Relaxed structures: InSiTe3

In InSiTe3, one In atom in 6 was replaced by W or Pt. All runs used one cell of 30 atoms, in which the atoms and the lattice relaxed.

W substituting for In in InSiTe3 (P-31m), 1 in 6, spin-polarized, relaxed in r2SCAN+D3(BJ) (VASP):
{"group": "R32", "cell": {"a": 12.218, "c": 21.467}, "sites": [["In", "6c", 0, 0, 0.3336], ["In", "9d", 0, 0.6631, 0], ["Si", "18f", 0.0011, 0.3317, 0.9465], ["Te", "18f", 0.1001, 0.8919, 0.0825], ["Te", "18f", 0.107, 0.8882, 0.7555], ["Te", "18f", 0.1092, 0.2199, 0.4224], ["W", "3a", 0, 0, 0]]}

W substituting for In in InSiTe3 (P-31m), 1 in 6, spin-polarized, relaxed in rev-vdW-DF2 (VASP):
{"group": "R32", "cell": {"a": 12.313, "c": 21.028}, "sites": [["In", "6c", 0, 0, 0.1662], ["In", "9e", 0, 0.6606, 0.5], ["Si", "18f", 0.0012, 0.3363, 0.1115], ["Te", "18f", 0.0987, 0.8936, 0.5835], ["Te", "18f", 0.1065, 0.8893, 0.2592], ["Te", "18f", 0.1082, 0.2193, 0.9259], ["W", "3b", 0, 0, 0.5]]}

Pt substituting for In in InSiTe3 (P-31m), 1 in 6, relaxed in r2SCAN+D3(BJ) (VASP):
{"group": "R32", "cell": {"a": 12.165, "c": 21.313}, "sites": [["In", "6c", 0, 0, 0.1658], ["In", "9e", 0, 0.6596, 0.5], ["Pt", "3b", 0, 0, 0.5], ["Si", "18f", 0.0018, 0.33, 0.446], ["Te", "18f", 0.096, 0.8914, 0.5813], ["Te", "18f", 0.1062, 0.8875, 0.2564], ["Te", "18f", 0.1081, 0.2207, 0.9248]]}

Pt substituting for In in InSiTe3 (P-31m), 1 in 6, relaxed in rev-vdW-DF2 (VASP):
{"group": "R32", "cell": {"a": 12.248, "c": 21.031}, "sites": [["In", "6c", 0, 0, 0.1652], ["In", "9e", 0, 0.6585, 0.5], ["Pt", "3b", 0, 0, 0.5], ["Si", "18f", 0.0021, 0.3296, 0.4449], ["Te", "18f", 0.0948, 0.8913, 0.5831], ["Te", "18f", 0.1056, 0.8878, 0.2589], ["Te", "18f", 0.1081, 0.221, 0.9276]]}
